Relaxed structures: LaAlO3

In LaAlO3, a fraction x of the Al atoms was replaced by Lu. Every composition used one cell of 10 atoms with 2 of these sites, and the atoms and the lattice relaxed.

La2LuAlO6 (C2/m), unstable to distortion according to a learned potential, relaxed in PBEsol (VASP):
{"group": "C2/m", "cell": {"a": 9.666, "b": 5.588, "c": 5.654, "beta": 124.44}, "sites": [["Al", "2b", 0, 0.5, 0], ["La", "4i", 0.2465, 0, 0.2327], ["Lu", "2c", 0, 0, 0.5], ["O", "4i", 0.2338, 0.5, 0.3317], ["O", "8j", 0.0549, 0.262, 0.8236]]}
